CaCSe3 (R-3c)

CaCSe3 was built from CaCO3 (R-3c) by replacing O by Se.

VASP relaxed the cell in PBEsol, with PBE PAW potentials (C, Ca_sv, Se), a 520 eV cutoff, Gaussian smearing of 0.02 eV. That geometry also served for the hybrid HSE06@PBE (GPAW) and r2SCAN+rVV10 (VASP). A copy was also relaxed with the machine-learned potential MACE-MPA-0.

Computing times, on virtual CPUs of a shared server
Method | k-points | One run
PBEsol (VASP) | 5×5×5 | not given
r2SCAN+rVV10 (VASP) | 5×5×5 | not given
HSE06@PBE (GPAW) | 3×3×3 | 2.3 min on 4 CPUs
MACE-MPA-0 | n/a | under 1 s on 1 CPU
One run is the wall time to compute the 10-atom cell from scratch, at fixed geometry with those k-points, plus any analysis of its bands, orbitals and charges, which differs between methods.

A machine-learned potential finds that this structure, once disturbed, distorts and gains at least 21 meV per atom. The formation energy's elemental references include diamond-cubic C. In PBEsol, the conduction edge lies off the points of symmetry and was only roughly located, which at times puts the electron mass 10% or more off.

Trigonal, R-3c (No. 167, hexagonal axes), with a = 6.465 Å, c = 21.332 Å
C 6a (0, 0, 1/4)
Se 18e (0, 0.2870, 1/4)
Ca 6b (0, 0, 0)

Ca has 6 Se at 2.92 Å.

Property | Method and value
Band gap (eV) | PBEsol gives 0.99, HSE06@PBE gives 1.90, r2SCAN+rVV10 gives 1.25
Formation energy (eV/atom) | PBEsol gives −0.298, MACE-MPA-0 gives −0.350
Volume per atom (Å³) | PBEsol gives 25.74, MACE-MPA-0 gives 26.98
Bulk modulus (GPa) | PBEsol gives 33, MACE-MPA-0 gives 26
Harmonic-mean electron mass (m_e) | PBEsol gives 0.767
Shear modulus (GPa) | PBEsol gives 10, MACE-MPA-0 gives 5
Debye temperature from elasticity (K) | PBEsol gives 182, MACE-MPA-0 gives 140
Highest TO phonon at Γ (cm⁻¹) | PBEsol gives 795, MACE-MPA-0 gives 650

In PBEsol the gap is indirect; the valence edge is mainly Se p; the conduction edge is mainly C p.

At 0 K, PBEsol finds it unstable, with imaginary vibration at the zone centre (down to 56i cm⁻¹).